Relaxed structures: Mg2Cd3S5

In Mg2Cd3S5, every Cd atom was replaced by Zn or Hg. Each began in the structure of Mg2Cd3S5, and the atoms and the lattice relaxed within its symmetry.

Mg2Cd3S5 (I-4m2), relaxed in HSE06 (VASP):
{"group": "I-4m2", "cell": {"a": 4.104, "c": 28.883}, "sites": [["Cd", "2a", 0, 0, 0], ["Cd", "4e", 0, 0, 0.1979], ["Mg", "4e", 0, 0, 0.401], ["S", "2d", 0, 0.5, 0.75], ["S", "4f", 0, 0.5, 0.1457], ["S", "4f", 0, 0.5, 0.5523]]}

Mg2Cd3S5 (I-4m2), relaxed in PBEsol (VASP):
{"group": "I-4m2", "cell": {"a": 4.085, "c": 28.585}, "sites": [["Cd", "2b", 0, 0, 0.5], ["Cd", "4e", 0, 0, 0.3018], ["Mg", "4e", 0, 0, 0.0991], ["S", "2c", 0, 0.5, 0.25], ["S", "4f", 0, 0.5, 0.0519], ["S", "4f", 0, 0.5, 0.6463]]}

Mg2Cd3S5 (I-4m2), relaxed in rSCAN (VASP):
{"group": "I-4m2", "cell": {"a": 4.097, "c": 28.791}, "sites": [["Cd", "2b", 0, 0, 0.5], ["Cd", "4e", 0, 0, 0.3021], ["Mg", "4e", 0, 0, 0.0989], ["S", "2c", 0, 0.5, 0.25], ["S", "4f", 0, 0.5, 0.0524], ["S", "4f", 0, 0.5, 0.6455]]}

Mg2Cd3S5 (I-4m2), relaxed in PBEsol+D3(BJ) (SIESTA):
{"group": "I-4m2", "cell": {"a": 4.056, "c": 28.24}, "sites": [["Cd", "2b", 0, 0, 0.5], ["Cd", "4e", 0, 0, 0.3013], ["Mg", "4e", 0, 0, 0.0994], ["S", "2c", 0, 0.5, 0.25], ["S", "4f", 0, 0.5, 0.0518], ["S", "4f", 0, 0.5, 0.647]]}

Mg2Zn3S5 (I-4m2), relaxed in HSE06 (VASP):
{"group": "I-4m2", "cell": {"a": 3.894, "c": 27.675}, "sites": [["Mg", "4e", 0, 0, 0.101], ["S", "2c", 0, 0.5, 0.25], ["S", "4f", 0, 0.5, 0.0483], ["S", "4f", 0, 0.5, 0.6536], ["Zn", "2b", 0, 0, 0.5], ["Zn", "4e", 0, 0, 0.2981]]}

Mg2Zn3S5 (I-4m2), relaxed in PBEsol (VASP):
{"group": "I-4m2", "cell": {"a": 3.862, "c": 27.501}, "sites": [["Mg", "4e", 0, 0, 0.3988], ["S", "2d", 0, 0.5, 0.75], ["S", "4f", 0, 0.5, 0.1547], ["S", "4f", 0, 0.5, 0.5478], ["Zn", "2a", 0, 0, 0], ["Zn", "4e", 0, 0, 0.2024]]}

Mg2Zn3S5 (I-4m2), relaxed in PBEsol+D3(BJ) (SIESTA):
{"group": "I-4m2", "cell": {"a": 3.84, "c": 27.234}, "sites": [["Mg", "4e", 0, 0, 0.3985], ["S", "2d", 0, 0.5, 0.75], ["S", "4f", 0, 0.5, 0.1553], ["S", "4f", 0, 0.5, 0.5476], ["Zn", "2a", 0, 0, 0], ["Zn", "4e", 0, 0, 0.2027]]}

Mg2Hg3S5 (I-4m2), relaxed in PBEsol (VASP):
{"group": "I-4m2", "cell": {"a": 4.126, "c": 28.475}, "sites": [["Hg", "2b", 0, 0, 0.5], ["Hg", "4e", 0, 0, 0.3024], ["Mg", "4e", 0, 0, 0.0988], ["S", "2c", 0, 0.5, 0.25], ["S", "4f", 0, 0.5, 0.0525], ["S", "4f", 0, 0.5, 0.6452]]}

Mg2Hg3S5 (I-4m2), relaxed in rSCAN (VASP):
{"group": "I-4m2", "cell": {"a": 4.134, "c": 28.763}, "sites": [["Hg", "2a", 0, 0, 0], ["Hg", "4e", 0, 0, 0.1972], ["Mg", "4e", 0, 0, 0.4014], ["S", "2d", 0, 0.5, 0.75], ["S", "4f", 0, 0.5, 0.1443], ["S", "4f", 0, 0.5, 0.553]]}

Mg2Hg3S5 (I-4m2), relaxed in PBEsol+D3(BJ) (SIESTA) (doubtful: it relaxed to a cell whose proportions differ from the given one's by over 8%):
{"group": "I-4m2", "cell": {"a": 4.199, "c": 26.267}, "sites": [["Hg", "2b", 0, 0, 0.5], ["Hg", "4e", 0, 0, 0.3035], ["Mg", "4e", 0, 0, 0.0988], ["S", "2c", 0, 0.5, 0.25], ["S", "4f", 0, 0.5, 0.0527], ["S", "4f", 0, 0.5, 0.6448]]}

Mg2Zn3S5 (I-4m2), held on the lattice of Mg2Cd3S5, relaxed in HSE06 (VASP):
{"group": "I-4m2", "cell": {"a": 4.104, "c": 28.883}, "sites": [["Mg", "4e", 0, 0, 0.399], ["S", "2d", 0, 0.5, 0.75], ["S", "4f", 0, 0.5, 0.1537], ["S", "4f", 0, 0.5, 0.5483], ["Zn", "2a", 0, 0, 0], ["Zn", "4e", 0, 0, 0.202]]}

Mg2Zn3S5 (I-4m2), held on the lattice of Mg2Cd3S5, relaxed in PBEsol (VASP):
{"group": "I-4m2", "cell": {"a": 4.085, "c": 28.585}, "sites": [["Mg", "4e", 0, 0, 0.1013], ["S", "2c", 0, 0.5, 0.25], ["S", "4f", 0, 0.5, 0.0476], ["S", "4f", 0, 0.5, 0.6549], ["Zn", "2b", 0, 0, 0.5], ["Zn", "4e", 0, 0, 0.2975]]}

Mg2Zn3S5 (I-4m2), held on the lattice of Mg2Cd3S5, relaxed in r2SCAN (VASP):
{"group": "I-4m2", "cell": {"a": 4.102, "c": 28.827}, "sites": [["Mg", "4e", 0, 0, 0.3989], ["S", "2d", 0, 0.5, 0.75], ["S", "4f", 0, 0.5, 0.1542], ["S", "4f", 0, 0.5, 0.5481], ["Zn", "2a", 0, 0, 0], ["Zn", "4e", 0, 0, 0.2023]]}

Mg2Zn3S5 (I-4m2), held on the lattice of Mg2Cd3S5, relaxed in PBEsol+D3(BJ) (SIESTA):
{"group": "I-4m2", "cell": {"a": 4.055, "c": 28.248}, "sites": [["Mg", "4e", 0, 0, 0.3983], ["S", "2d", 0, 0.5, 0.75], ["S", "4f", 0, 0.5, 0.1561], ["S", "4f", 0, 0.5, 0.5472], ["Zn", "2a", 0, 0, 0], ["Zn", "4e", 0, 0, 0.203]]}
